Crystal record: C12H4N2Se2 (P-1)

This crystal was modelled from C12H4N2S2 (P-1) by replacing S by Se.

r2SCAN+D3(BJ): meta-GGA DFT (our DFT code), gave the structure
HSE06+D3: hybrid DFT (VASP), relaxed for itself

Computing times, on virtual CPUs of a shared AMD EPYC server
Method | k-points | One run
r2SCAN+D3(BJ) (our DFT code) | 6×3×1 | 96 s on 1 CPU
r2SCAN+D3(BJ) (GPAW) | 6×3×1 | not given
HSE06+D3 (VASP) | 4×2×1 | not given
HISS (our DFT code) | 3×2×1 | 52 s on 2 CPUs
One run is the wall time to compute the 40-atom cell from scratch, at fixed geometry with those k-points, plus any analysis of its bands, orbitals and charges, which differs between methods. Semilocal runs correct the energies, forces and stresses of HSE06+D3 (VASP) for a coarse k-mesh, and a single run's time leaves them out.

The formation energy's elemental references include diamond-cubic C. HSE06+D3 (VASP): In tests on layered crystals, this functional mostly had a layer's own lattice within 1%, but put the layers 2 to 3% too far apart. The HSE06+D3 k-mesh is coarse, which can put its gap about 0.05 eV off.

data_C12H4N2Se2
_symmetry_space_group_name_H-M 'P-1'
_symmetry_Int_Tables_number 2
_cell_length_a 3.885
_cell_length_b 7.883
_cell_length_c 16.981
_cell_angle_alpha 96.5
_cell_angle_beta 96.06
_cell_angle_gamma 95.64
loop_
_atom_site_label
_atom_site_fract_x
_atom_site_fract_y
_atom_site_fract_z
H1 0.7151 0.2039 0.5217
H2 0.1272 0.0416 0.5808
H3 0.7444 0.0668 0.0615
H4 0.5086 0.344 0.0218
C1 0.7107 0.2035 0.458
C2 0.7919 0.0783 0.4029
C3 0.7539 0.1203 0.3236
C4 0.6353 0.2797 0.3154
C5 0.5998 0.3035 0.2322
C6 0.7005 0.1602 0.1881
C7 0.6749 0.1658 0.1045
C8 0.5537 0.3114 0.0816
C9 0.8101 0.0431 0.2443
C10 0.043 0.1063 0.7739
C11 0.0759 0.7925 0.285
C12 0.0213 0.8359 0.1475
N1 0.1829 0.7081 0.3314
N2 0.0837 0.786 0.0844
Se1 0.574 0.3946 0.4118
Se2 0.4578 0.4612 0.168

At 0 K, rVV10 in our DFT code finds no imaginary vibration at the zone centre. In r2SCAN+D3(BJ) it is unstable against its elements.

Property | Method and value
Band gap (eV) | r2SCAN+D3(BJ) gives 0.49, HSE06+D3 gives 1.27
Formation energy (eV/atom) | r2SCAN+D3(BJ) gives 0.266
Volume per atom (Å³) | r2SCAN+D3(BJ) gives 12.76, HSE06+D3 gives 13.53

In r2SCAN+D3(BJ) the gap is nearly direct; the valence edge is mainly C p; the conduction edge is mainly C p and Se p. The machine-learned potential SevenNet-0+D3(BJ) has no result, as it relaxes the parent to another structure.